Relaxed structures: La4Ni3O8

In La4Ni3O8, one Ni atom in 6 (site 2 of 2) was replaced by S or Sb. All runs used one cell of 30 atoms, in which the atoms and the lattice relaxed.

S substituting for Ni (site 2 of 2) in La4Ni3O8 (I4/mmm), 1 in 6, spin-polarized, relaxed in PBEsol:
30
Lattice="-3.9232 3.9233 -0.001 -3.9232 -3.9234 -0.0001 1.9634 1.9603 13.0122" pbc="T T T"
O -3.924 -1.967 0.009
O -5.889 -0.002 0.008
Ni -3.925 -0.001 -0.002
O -1.959 -0.002 0.009
O -3.924 1.963 0.008
La -1.967 -1.958 1.658
La -1.958 1.955 1.657
Ni -3.928 0.001 3.114
O -3.926 -1.915 3.279
O -5.853 0.001 3.288
O -2.012 -0.001 3.279
O -3.926 1.926 3.287
S -3.914 3.912 3.259
La -5.884 1.96 5.248
La -1.957 1.956 5.248
O -1.961 -0.004 6.509
O -3.921 1.956 6.505
O 0.002 1.96 6.509
O -1.958 3.92 6.505
La -3.922 -0.003 7.802
La -3.92 3.919 7.798
O -1.96 -0.002 9.722
O -3.921 1.958 9.72
O 0 1.958 9.722
O -1.961 3.918 9.721
Ni -5.884 1.958 9.817
Ni -1.96 1.958 9.816
La -3.923 -0.003 11.272
La -3.922 3.919 11.271
Ni -5.883 1.958 12.957

S substituting for Ni (site 2 of 2) in La4Ni3O8 (I4/mmm), 1 in 6, spin-polarized, relaxed in r2SCAN (doubtful):
30
Lattice="-3.993 3.9929 -0.0348 -3.9815 -3.9815 0.0001 2.0482 1.9329 13.1003" pbc="T T T"
O -3.986 -1.983 -0.001
O -2.001 0.001 -0.002
La -1.924 1.921 1.634
La -2.098 -1.886 1.668
Ni -4.055 0.071 3.148
O -4.06 -1.826 3.204
O -2.158 0.076 3.203
S -3.842 3.839 3.297
O -6.119 0.006 3.359
O -3.99 2.135 3.359
La -5.93 1.945 5.299
La -1.873 1.871 5.274
O -5.905 -0.067 6.509
O -3.917 1.921 6.508
O -1.922 -0.073 6.573
O 0.07 1.918 6.573
La -3.934 -0.049 7.841
La -3.908 3.905 7.82
O -1.935 -0.058 9.798
Ni -5.928 1.944 9.807
O -3.93 1.934 9.755
Ni -1.934 1.931 9.825
O 0.055 1.934 9.797
O -1.94 3.926 9.758
La -3.944 -0.041 11.321
La -3.932 3.929 11.308
Ni -5.923 1.938 13.002
O -3.949 1.958 13.067
Ni -1.969 1.966 13.077
O -1.961 3.946 13.07

Sb substituting for Ni (site 2 of 2) in La4Ni3O8 (I4/mmm), 1 in 6, spin-polarized, relaxed in PBEsol:
30
Lattice="-3.9726 3.9726 0 -3.9726 -3.9726 0 1.9863 1.9863 12.9996" pbc="T T T"
Ni 0 0 0.286
La -1.986 -1.986 1.562
La -1.986 1.986 1.563
Ni -3.973 0 3.154
O -3.973 -1.837 3.253
O -5.809 0 3.253
O -2.136 0 3.253
Sb 0 0 3.265
O -3.973 1.837 3.253
La -1.986 -1.986 5.296
La -1.986 1.986 5.296
O -1.991 0 6.523
O -3.973 1.982 6.523
O 0 1.991 6.523
O -1.982 3.973 6.523
La -3.973 0 7.812
La 0 0 7.8
O -1.986 -0.003 9.714
O -3.976 1.987 9.714
O 0.003 1.986 9.714
O -1.987 3.976 9.714
Ni -1.986 -1.986 9.79
Ni -1.986 1.986 9.804
La -3.973 0 11.243
La 0 0 11.24
O -1.987 0.024 12.986
O -3.948 1.986 12.986
Ni -1.986 1.986 12.98
O -0.024 1.987 12.986
O -1.986 3.948 12.986

Sb substituting for Ni (site 2 of 2) in La4Ni3O8 (I4/mmm), 1 in 6, spin-polarized, relaxed in r2SCAN (doubtful):
30
Lattice="-4.0093 4.0093 0 -4.0093 -4.0093 0 2.0046 2.0046 13.1778" pbc="T T T"
Ni 0 0 0.04
La -2.005 -2.005 1.599
La -2.005 2.005 1.602
O -4.009 -1.85 3.266
O -5.859 0 3.266
Ni -4.009 0 3.293
O -2.16 0 3.266
O -4.009 1.85 3.266
Sb 0 0 3.432
La -2.005 -2.005 5.405
La -2.005 2.005 5.406
O -2.014 0 6.635
O -4.01 1.996 6.635
O 0 2.014 6.635
O -1.996 4.01 6.635
La -4.009 0 7.938
La 0 0 7.916
Ni -2.005 -2.005 9.92
O -2.004 0 9.857
O -4.009 2.005 9.857
Ni -2.005 2.005 9.911
O 0 2.004 9.857
O -2.005 4.009 9.857
La -4.009 0 11.391
La 0 0 11.385
Ni -2.005 2.005 13.126
O -2.005 0.011 13.156
O -3.999 2.004 13.156
O -0.011 2.005 13.156
O -2.004 3.999 13.156
